GdCoSb (Pnma)

The starting structure is that of CeIrSb (Pnma), with Ce replaced by Gd, and Ir replaced by Co.

Method
VASP relaxed the atoms and the lattice in PBE+U, with PBE PAW potentials (Co, Sb, Gd), a 520 eV cutoff, Gaussian smearing of 0.1 eV, U = 6 eV on Gd f and 4×6×4 k-points along the computed cell's own vectors. The spins are collinear and spin–orbit coupling is left out, so no moment has an orbital part. An atom's moment is the part within a sphere round it, so the atoms' moments needn't add up to the cell's. In a test, such moments on V to Ni lay typically 0.2 to 0.4 μB from measured ordered moments. In a test, a search of spin orders like the one below ended with antiparallel spins for three in four known antiferromagnets, and with parallel ones for seven in eight ferromagnets.

Computing times, on virtual CPUs of a shared server
Method | k-points | Work | Runs | Total CPU time
PBE+U (VASP) | 4×6×4 | 1 cell of 12 atoms, relaxed | 7 | 13 h
A total includes any relaxation, mostly from another method's geometry, and further runs for band edges, spin states, other properties or references, whose cells and meshes can differ.

The PBE+U formation energy is against the pure elements, each relaxed by the same method, and has no fitted corrections. In a test on known compounds, such values lay typically 0.05 eV per atom from measured enthalpies, and over 0.18 in one case of ten. It doesn't show whether the crystal is stable against other compounds.

Results
Net spin moment of the 12-atom cell: PBE+U gives 25.21 μB
Formation energy: PBE+U gives −0.634 eV/atom
Volume: PBE+U gives 20.74 Å³ per atom

In PBE+U the state given has antiparallel spins that don't cancel, and no gap or one of under 0.1 eV. Its spins started with sizes of 2.5 μB on Co and 7 μB on Gd. The crystal was first relaxed from a start with the spin of Gd opposed to those of the 3d metals, and two other patterns of signs were then tried at that geometry. The first state is the one given. The nearest other had parallel spins, with a net moment of 30.97 μB for this cell, and lay 25 meV per atom of Co or Gd above it. An order that wasn't tried may lie lower. The relaxation kept the symmetry of the atoms and their starting spins. Any distortions of under 0.02 Å were then averaged out.

Structure
The crystal is orthorhombic (Pnma). Its 12-atom cell in fractional coordinates:
a, b, c = 7.316, 4.503, 7.556 Å; α, β, γ = 90°, 90°, 90°
Co 0.3405 0.25 0.4306
Co 0.8405 0.25 0.0694
Co 0.6595 0.75 0.5694
Co 0.1595 0.75 0.9306
Sb 0.2062 0.25 0.1002
Sb 0.7062 0.25 0.3998
Sb 0.7938 0.75 0.8998
Sb 0.2938 0.75 0.6002
Gd 0.0136 0.25 0.7033
Gd 0.5136 0.25 0.7967
Gd 0.9864 0.75 0.2967
Gd 0.4864 0.75 0.2033

Spin moments in μB, in the same order of atoms:
PBE+U: −1.00 −1.00 −1.00 −1.00 −0.06 −0.06 −0.06 −0.06 6.96 6.96 6.96 6.96